Crystal record: Ga5P3As2 (Cm)

Ga5P3As2 was derived from In5P3As2 (Cm; itself made from InP by substitution) by replacing In by Ga.

PBEsol: plane-wave DFT (VASP), gave the structure
HSE06: hybrid DFT (VASP), at the PBEsol geometry
PET-OMat-S: machine-learned potential, relaxed for itself

Computing times, on virtual CPUs of a shared server
Method | k-points | One run
PBEsol (VASP) | 6×6×6 | 2.6 min on 4 CPUs
r2SCAN+rVV10 (VASP) | 6×6×6 | 4.7 min on 12 CPUs
HSE06 (VASP) | 3×3×3 | 7.2 min on 12 CPUs
PET-OMat-S | n/a | under 1 s on 1 CPU
One run is the wall time to compute the 10-atom cell from scratch, at fixed geometry with those k-points, plus any analysis of its bands, orbitals and charges, which differs between methods.

The HSE06 k-mesh misses a band edge, which was reached by a step of 0.21 eV along the PBEsol bands. The formation energy's elemental references include orthorhombic P.

The crystal is monoclinic (Cm). Its primitive cell in POSCAR format:
Ga5P3As2
1.0
0 -3.9089 0
-6.477 1.9545 0.0019
-1.764 1.9545 -8.3206
P As Ga
3 2 5
Direct
0.3996 0.4468 0.3524
0.5998 0.0526 0.1471
0.9999 0.2503 0.7496
0.1988 0.8517 0.546
0.8019 0.6489 0.9549
0.0047 0.01 0.9994
0.1965 0.5937 0.7994
0.4047 0.2071 0.6023
0.5938 0.798 0.3896
0.8002 0.3911 0.2093

At 0 K, PET-OMat-S finds no imaginary vibration in a supercell of 40 atoms.

Method | Band gap (eV) | Formation energy (eV/atom) | Volume per atom (Å³) | Bulk modulus (GPa)
PBEsol | 1.20 | −0.363 | 21.07 | n/a
HSE06 | 2.10 | n/a | n/a | n/a
PET-OMat-S | n/a | −0.380 | 21.97 | 68

In PBEsol the gap is direct; the valence edge is mainly As p and P p; the conduction edge is mainly Ga s and P s.

The measured band gap is 2.1 eV at 300 K (quoted by Dudarev et al., 2023; on samples of about this composition whose sites are disordered), while HSE06 gives 2.10 eV.